Magnetic moments of KFe3F10 (Pma2)

The starting structure is that of RbIn3F10 (Pmma), with In replaced by Fe, and Rb replaced by K.

VASP relaxed the atoms and the lattice in PBE+U, with PBE PAW potentials (F, K_sv, Fe_pv), a 520 eV cutoff, Gaussian smearing of 0.05 eV, U = 5.3 eV on Fe d and 3×3×4 k-points along the computed cell's own vectors. r2SCAN was run once at that geometry, with no U, from the same starting spins. The spins are collinear and spin–orbit coupling is left out, so no moment has an orbital part. An atom's moment is the part within a sphere round it, so the atoms' moments needn't add up to the cell's. In a test, such moments on V to Ni lay typically 0.2 to 0.4 μB from measured ordered moments. In a test, a search of spin orders like the one below ended with antiparallel spins for three in four known antiferromagnets, and with parallel ones for seven in eight ferromagnets.

Computing times, on virtual CPUs of a shared server
Method | k-points | Work | Runs | Total CPU time
PBE+U (VASP) | 3×3×4 | 1 cell of 28 atoms, relaxed | 7 | 4.4 h
r2SCAN (VASP) | 3×3×4 | 1 cell of 28 atoms, fixed geometry | 1 | 99 min
A total includes any relaxation, mostly from another method's geometry, and further runs for band edges, spin states, other properties or references, whose cells and meshes can differ.

The relaxed crystal lies within 0.1 Å of the higher symmetry Pmma. In a test of crystals so near a higher symmetry, about one in twenty had stopped over 1 meV per atom short of its minimum. The PBE+U formation energy is against the pure elements, each relaxed by the same method but with no U on Fe. It includes the fitted corrections of Wang et al. (2021) that the Materials Project uses: −0.462 eV for each F and −2.256 eV for each Fe. In a test on known compounds, such values lay typically 0.05 eV per atom from measured enthalpies, and over 0.18 in one case of ten. It doesn't show whether the crystal is stable against other compounds.

Property | Method and value
Net spin moment of the 28-atom cell | PBE+U gives 0.00 μB, r2SCAN gives 0.00 μB
Formation energy | PBE+U gives −2.703 eV/atom
Volume | PBE+U gives 13.21 Å³ per atom

In PBE+U the state given has antiparallel spins that cancel, and a gap at the computed k-points. Its spins started with sizes of 5 μB on Fe. The crystal was first relaxed from a start with parallel spins, and two other patterns of signs were then tried at that geometry. The lower lay 77 meV per atom of Fe below the first state, so it was relaxed in its turn and is the one given. The first had parallel spins, with a net moment of 30.00 μB for this cell. An order that wasn't tried may lie lower. The relaxation kept the symmetry of the atoms and their starting spins. Any distortions of under 0.02 Å were then averaged out. The crystal started in the space group Pmma and ended in Pma2. That change may belong to this one state at 0 K, and need not be seen in a sample.

The crystal is orthorhombic (Pma2). Its 28-atom cell in fractional coordinates:
a, b, c = 7.692, 7.388, 6.511 Å; α, β, γ = 90°, 90°, 90°
F 0.0439 0.1958 0.1941
F 0.4572 0.8057 0.1957
F 0.9561 0.1958 0.8059
F 0.5428 0.8057 0.8043
F 0.4561 0.1958 0.1941
F 0.0428 0.8057 0.1957
F 0.5439 0.1958 0.8059
F 0.9572 0.8057 0.8043
F 0 0.0008 0.5
F 0.5 0.0008 0.5
F 0.75 0.9998 0.071
F 0.25 0.9998 0.929
F 0.9847 0.5002 0.6777
F 0.5153 0.5002 0.6777
F 0.0153 0.5002 0.3223
F 0.4847 0.5002 0.3223
F 0.75 0.725 0.45
F 0.75 0.2757 0.4491
F 0.25 0.725 0.55
F 0.25 0.2757 0.5509
K 0.75 0.4953 0.0042
K 0.25 0.4953 0.9958
Fe 0.5 0.2684 0.5
Fe 0 0.7321 0.5
Fe 0.5 0.9995 0
Fe 0 0.9995 0
Fe 0 0.2684 0.5
Fe 0.5 0.7321 0.5

Spin moments in μB, in the same order of atoms:
PBE+U: −0.12 0.03 −0.12 0.03 0.12 −0.03 0.12 −0.03 0.00 0.00 0.00 0.00 0.00 0.00 0.00 0.00 0.00 0.00 0.00 0.00 0.00 0.00 4.43 4.41 4.42 −4.42 −4.43 −4.41
r2SCAN: −0.16 0.03 −0.16 0.03 0.16 −0.03 0.16 −0.03 0.00 0.00 0.00 0.00 0.00 0.00 0.00 0.00 0.00 0.00 0.00 0.00 0.00 0.00 4.27 4.24 4.27 −4.27 −4.27 −4.24